Triclinic Li3Cr2MnO6 from first principles

The starting structure is Materials Project mp-774249.

VASP relaxed the atoms and the lattice in PBE+U, with PBE PAW potentials (Li_sv, O, Cr_pv, Mn_pv), a 520 eV cutoff, Gaussian smearing of 0.05 eV, U = 3.7 eV on Cr d, U = 3.9 eV on Mn d and 4×4×4 k-points along the computed cell's own vectors. r2SCAN was run once at that geometry, with no U, from the same starting spins. Its potential for Cr has the 3p shell in the core. The spins are collinear and spin–orbit coupling is left out, so no moment has an orbital part. An atom's moment is the part within a sphere round it, so the atoms' moments needn't add up to the cell's. In a test, such moments on V to Ni lay typically 0.2 to 0.4 μB from measured ordered moments. In a test, a search of spin orders like the one below ended with antiparallel spins for three in four known antiferromagnets, and with parallel ones for seven in eight ferromagnets.

Computing times, on virtual CPUs of a shared server
Method | k-points | Work | Runs | Total CPU time
PBE+U (VASP) | 4×4×4 | 1 cell of 24 atoms, relaxed | 15 | 6.1 h
r2SCAN (VASP) | 4×4×4 | 1 cell of 24 atoms, fixed geometry | 1 | 73 min
A total includes any relaxation, mostly from another method's geometry, and further runs for band edges, spin states, other properties or references, whose cells and meshes can differ.

A machine-learned potential finds that the relaxed structure, once disturbed, distorts and gains about 12 meV per atom or more. The PBE+U formation energy is against the pure elements, each relaxed by the same method but with no U on Cr or Mn. It includes the fitted corrections of Wang et al. (2021) that the Materials Project uses: −0.687 eV for each O, −1.999 eV for each Cr and −1.668 eV for each Mn. In a test on known compounds, such values lay typically 0.05 eV per atom from measured enthalpies, and over 0.18 in one case of ten. It doesn't show whether the crystal is stable against other compounds.

Net spin moment of the 24-atom cell: PBE+U gives 0.00 μB, r2SCAN gives 0.00 μB
Formation energy: PBE+U gives −2.325 eV/atom
Volume: PBE+U gives 9.31 Å³ per atom

In PBE+U the state given has antiparallel spins that cancel, and a gap at the computed k-points. Its spins started with sizes of 4 μB on Cr and 5 μB on Mn. The cell was doubled to hold this order. The crystal was first relaxed from a start with parallel spins, and two other patterns of signs were then tried at that geometry. The lower lay 22 meV per atom of Cr or Mn below the first state, so it was relaxed in its turn and is the one given. The first had parallel spins, with a net moment of 20.00 μB for this cell. An order that wasn't tried may lie lower. The relaxation kept the symmetry of the atoms and their starting spins. Any distortions of under 0.02 Å were then averaged out. The crystal started in the space group C2/m and ended in P-1. That change may belong to this one state at 0 K, and need not be seen in a sample.

The crystal is triclinic (P-1). Its 24-atom cell in extended XYZ format, in Å:
24
Lattice="-0.0124 5.9573 0.1683 -1.3559 0.167 5.8421 6.444 -1.5026 -0.1145" pbc="T T T"
Li -0.681 1.573 2.963
Li 4.082 1.625 1.035
Li 1 0.018 4.777
Li -0.687 4.551 3.047
Li 4.075 4.603 1.119
Li 0.994 2.997 4.861
O 3.161 0.035 5.196
O 1.921 1.608 0.616
O 1.443 1.545 3.355
O 3.639 0.098 2.457
O -0.277 0.172 1.436
O 5.359 1.471 4.376
O 3.155 3.014 5.28
O 1.914 4.587 0.7
O 1.437 4.523 3.439
O 3.632 3.077 2.541
O -0.283 3.151 1.52
O 5.352 4.45 4.46
Cr 3.404 1.552 3.876
Cr 1.678 0.091 1.936
Cr 3.398 4.531 3.96
Cr 1.672 3.07 2.02
Mn -0.003 1.489 0.042
Mn -0.009 4.468 0.126

Spin moments in μB, in the same order of atoms:
PBE+U: 0.00 0.00 0.00 0.00 0.00 0.00 0.02 0.02 −0.01 −0.01 0.06 0.06 −0.02 −0.02 0.01 0.01 −0.06 −0.06 2.90 2.90 −2.90 −2.90 −3.84 3.84
r2SCAN: 0.00 0.00 0.00 0.00 0.00 0.00 0.00 0.00 0.00 0.00 0.06 0.06 0.00 0.00 0.00 0.00 −0.06 −0.06 2.82 2.82 −2.82 −2.82 −3.71 3.71